Mg2PtAg (Pmmm)

The starting structure is a calculated one from the Alexandria database (agm003187165).

How was it computed?
Our DFT code relaxed the cell in PBEsol, with our DFT code's soft PAW datasets, plane waves to 420 eV, Gaussian smearing of 0.1 eV.

Computing times, on virtual CPUs of a shared Intel Xeon server
Method | k-points | One run
PBEsol (our DFT code) | 12×11×6 | 52 s on 1 CPU
MS-PBEl (VASP) | 12×11×6 | not given
r2SCAN (our DFT code) | 12×11×6 | 78 s on 1 CPU
HSE06 (our DFT code) | 10×9×5 | 2 min on 2 CPUs
HISS (our DFT code) | 10×9×5 | 2.4 min on 2 CPUs
One run is the wall time to compute the 4-atom cell from scratch, at fixed geometry with those k-points, plus any analysis of its bands, orbitals and charges, which differs between methods.

The plasma energy is the unscreened one, from the bands' slopes on the Fermi surface, which was sampled on a fine grid of its own, and not on the k-mesh. It is not the plasmon's energy, which is shifted by transitions between bands. Among metals that have been measured, Drude fits to optical data mostly come within 10% of such values for simple and noble metals. They are up to about 40% lower for transition metals and their compounds, and lower still for strongly correlated ones. The mean over directions is a root mean square. Spin-orbit coupling can matter with Pt: in tests on metals with 5d elements, it lowered the plasma energy by 5% typically and 17% at most. The product ρλ of resistivity and mean free path follows from the Fermi surface alone, which was sampled on a fine grid of its own, and not on the k-mesh. It assumes one mean free path λ for all electrons, and gives neither ρ nor λ by itself. The smaller it is, the less resistivity a thin film's or wire's surfaces add. As a guide to real films it is rough: among metals that have been measured, fits to resistivity against thickness match it for some, and are larger for most, at times tenfold. The mean over directions is a harmonic one. Spin-orbit coupling can matter with Pt: in tests on W and Pt, it raised ρλ by 10 to 25%.

What does the calculation predict?
Property | PBEsol
Formation energy (eV/atom) | −0.528
Volume per atom (Å³) | 16.51
Drude plasma energy (mean over directions), in eV | 7.25
Resistivity times mean free path, ρλ (mean over directions), in 10⁻¹⁶ Ω m² | 10.0

It has no band gap in PBEsol. It has none in HSE06 or HISS either. The machine-learned potential PET-MAD-S 1.6 has no result, as it relaxes the parent to another structure.

What is known of its stability?
At 0 K, PBEsol finds an imaginary vibration in a supercell of 128 atoms, which may only come from too few k-points, though PBEsol in the program VASP finds no imaginary vibration at the zone centre.

Where are the atoms?
The crystal is orthorhombic (Pmmm). Its primitive cell in JSON:
{"lattice_angstrom": [[3.0343, 0.0, 0.0], [0.0, 3.365, 0.0], [0.0, 0.0, 6.4676]], "species": ["Mg", "Mg", "Ag", "Pt"], "fractional": [[0.0, 0.0, 0.2337], [0.0, 0.0, 0.7663], [0.5, 0.5, 0.5], [0.5, 0.5, 0.0]]}